Crystal record: Cu9InSn2 (P4/mmm)

Cu9InSn2 was modelled from Ni9InSn2 (P4/mmm) by replacing Ni by Cu.

Structure relaxed by PBEsol in the program GPAW. Relaxed separately: the machine-learned potential PET-OMat-S.

Computing times, on virtual CPUs of a shared Intel Xeon server
Method | k-points | One run
PBEsol (GPAW) | 9×9×3 | 2.3 min on 8 CPUs
r2SCAN (VASP) | 9×9×3 | not given
PET-OMat-S | n/a | under 1 s on 1 CPU
One run is the wall time to compute the 12-atom cell from scratch, at fixed geometry with those k-points, plus any analysis of its bands, orbitals and charges, which differs between methods.

The density of states is a broadened average over interpolated bands, and can be 20% or more from the value at the Fermi level itself.

Property | PBEsol | PET-OMat-S
Formation energy (eV/atom) | 0.002 | 0.035
Volume per atom (Å³) | 13.76 | 14.43
Bulk modulus (GPa) | n/a | 103
Density of states within 0.4 eV of E_F (states/eV per atom) | 0.29 | n/a

It has no band gap in PBEsol.

At 0 K, PET-OMat-S finds no imaginary vibration in a supercell of 48 atoms.

The crystal is tetragonal (P4/mmm). Its primitive cell in JSON:
{"lattice_angstrom": [[3.7985, 0.0, 0.0], [0.0, 3.7985, 0.0], [0.0, 0.0, 11.4456]], "species": ["Cu", "Cu", "Cu", "Cu", "Cu", "Cu", "Cu", "Cu", "Cu", "In", "Sn", "Sn"], "fractional": [[0.0, 0.0, 0.0], [0.0, 0.5, 0.5], [0.5, 0.0, 0.5], [0.0, 0.0, 0.335], [0.0, 0.0, 0.665], [0.0, 0.5, 0.1665], [0.0, 0.5, 0.8335], [0.5, 0.0, 0.1665], [0.5, 0.0, 0.8335], [0.5, 0.5, 0.0], [0.5, 0.5, 0.3325], [0.5, 0.5, 0.6675]]}